Relaxed structures: CsKNiF6

In CsKNiF6, every Ni atom was replaced by Pd or Pt. Each began in the structure of CsKNiF6, and the atoms and the lattice relaxed within its symmetry.

CsKPdF6 (F-43m), held on the lattice of CsKNiF6, relaxed in PBEsol (GPAW):
{"group": "F-43m", "cell": {"a": 8.546}, "sites": [["Cs", "4d", 0.25, 0.25, 0.75], ["F", "24f", 0, 0, 0.2251], ["K", "4c", 0.25, 0.25, 0.25], ["Pd", "4a", 0, 0, 0]]}
